Relaxed structures: LuTaO4

In LuTaO4, every Lu atom was replaced by Y or La. Each began in the structure of LuTaO4, and the atoms and the lattice relaxed within its symmetry.

LaTaO4 (Pmn21), held on the lattice of LuTaO4, relaxed in PBEsol:
{"group": "Pmn2_1", "cell": {"a": 3.966, "b": 6.472, "c": 9.797}, "sites": [["La", "2a", 0, 0.6567, 0.6443], ["O", "2a", 0, 0.2911, 0.0467], ["O", "2a", 0, 0.3201, 0.7168], ["O", "2a", 0, 0.832, 0.4028], ["O", "2a", 0, 0.8756, 0.8222], ["Ta", "2a", 0, 0.1531, 0.8672]]}
